Relaxed structures: HfZr2Co9

In HfZr2Co9, a fraction x of the Co atoms was replaced by Fe. Every composition used one cell of 12 atoms with 9 of these sites, and the atoms and the lattice relaxed.

HfZr2Fe2Co7 (C2), spin-polarized, relaxed in PBEsol (doubtful: the result may have an error that comes from the set-up or the analysis):
{"group": "C2", "cell": {"a": 8.301, "b": 4.692, "c": 8.33, "beta": 109.55}, "sites": [["Co", "2b", 0, 0.4883, 0.5], ["Co", "4c", 0.0841, 0.5024, 0.2446], ["Co", "4c", 0.1669, 0.7539, 0.7496], ["Co", "4c", 0.1744, 0.5007, 0.9967], ["Fe", "4c", 0.1676, 0.2497, 0.7528], ["Hf", "2a", 0, 0.0005, 0], ["Zr", "4c", 0.1385, 0.999, 0.4162]]}

HfZr2Fe4Co5 (P1), spin-polarized, relaxed in PBEsol (doubtful: the result may have an error that comes from the set-up or the analysis):
12
Lattice="4.809 -0.0376 0.0001 2.372 4.1103 -0.0101 -2.3936 -1.377 7.784" pbc="T T T"
Fe 2.4 1.362 0.03
Fe 2.413 -0.063 1.939
Co 1.174 2.051 1.926
Co 3.614 2.026 1.953
Zr 0.01 -0.014 3.24
Fe 2.381 1.321 3.884
Zr 4.791 2.711 4.528
Fe 1.185 0.665 5.843
Co 3.62 0.652 5.846
Co 2.388 2.742 5.821
Hf 2.406 -1.4 7.781
Co 2.363 1.361 7.75

HfZr2Fe7Co2 (C2), spin-polarized, relaxed in PBEsol (doubtful: the result may have an error that comes from the set-up or the analysis):
{"group": "C2", "cell": {"a": 8.234, "b": 4.829, "c": 8.225, "beta": 109.47}, "sites": [["Co", "4c", 0.1679, 0.2464, 0.7508], ["Fe", "2b", 0, 0.5068, 0.5], ["Fe", "4c", 0.0844, 0.4999, 0.2472], ["Fe", "4c", 0.1651, 0.4976, 0.9974], ["Fe", "4c", 0.1689, 0.7529, 0.7535], ["Hf", "2a", 0, 0.9983, 0], ["Zr", "4c", 0.14, 0.0006, 0.4185]]}

HfZr2Fe9 (R-3m), spin-polarized, relaxed in PBEsol:
{"group": "R-3m", "cell": {"a": 4.796, "c": 23.49}, "sites": [["Fe", "3b", 0, 0, 0.5], ["Fe", "6c", 0, 0, 0.3333], ["Fe", "18h", 0.0033, 0.5017, 0.9172], ["Hf", "3a", 0, 0, 0], ["Zr", "6c", 0, 0, 0.1405]]}
